Relaxed structures: K3Ta2NbO9

One point defect at a time was put into K3Ta2NbO9: O vacancy (site 1 of 4); Nb-on-Ta antisite; F interstitial. The perfect cell has 30 atoms. Its lattice was held, and the atoms relaxed.

A neutral O vacancy (site 1 of 4) in K3Ta2NbO9 (P4/mmm), 30-atom cell, relaxed in PBEsol:
29
Lattice="-3.9857 0 3.9857 -3.9857 0 -3.9857 3.9857 -11.9578 0" pbc="T T T"
K -1.993 -11.891 -1.993
O 0 -9.982 -1.993
K -1.993 -7.956 -1.992
O -3.986 -5.97 -1.993
K -1.993 -4.065 -1.992
O -3.986 -1.986 -1.993
O -1.993 -9.958 0
O 1.993 -10.019 0
Ta -3.979 -9.947 0
Ta -0.007 -9.947 0
O -3.987 -7.986 0
O 0.001 -7.986 0
Nb -3.993 -5.991 0
Nb 0.007 -5.991 0
O 1.993 -5.994 0
O -1.993 -5.934 0
O -4.072 -3.927 0
O 0.087 -3.927 0
Ta -3.911 -1.992 0
O -1.993 -1.996 0
Ta -0.075 -1.992 0
O -7.888 -0.043 0
O -4.07 -0.043 0
K -1.993 -11.891 1.993
O 0 -9.982 1.993
K -1.993 -7.956 1.992
O -3.986 -5.97 1.993
K -1.993 -4.065 1.992
O -3.986 -1.986 1.993

A neutral F interstitial in K3Ta2NbO9 (P4/mmm), 30-atom cell, spin-polarized, relaxed in PBEsol:
31
Lattice="-3.9857 0 3.9857 -3.9857 0 -3.9857 3.9857 -11.9578 0" pbc="T T T"
O 0 -10.08 -2.088
K -1.902 -8.082 -2.101
K -1.869 -3.874 -2.085
O -3.986 -2.008 -2.052
O -3.986 -4.832 -1.596
O 0 -8.03 -0.256
Nb 0 -5.957 -0.197
Ta -3.986 -9.97 -0.089
O -1.995 -10.002 -0.094
O 1.995 -10.002 -0.094
Ta 0 -9.94 -0.096
Nb -3.986 -6.012 -0.148
O 0 -4.018 -0.117
O -5.984 -1.992 -0.067
O -1.988 -1.992 -0.067
Ta 0 -1.963 -0.079
Ta -3.986 -1.938 -0.091
O -3.986 -0.015 -0.059
O -3.986 -8.017 0.027
O -1.979 -6.029 -0.012
O 1.979 -6.029 -0.012
O -3.986 -3.94 0.208
K -1.989 -11.949 1.909
K 1.989 -11.949 1.909
O 0 -9.956 1.901
K -2.084 -8.082 1.885
F 0 -6.878 1.854
O -3.986 -5.972 1.938
K -2.117 -3.874 1.9
O -3.986 -1.942 1.939
O -3.986 -0.021 3.903
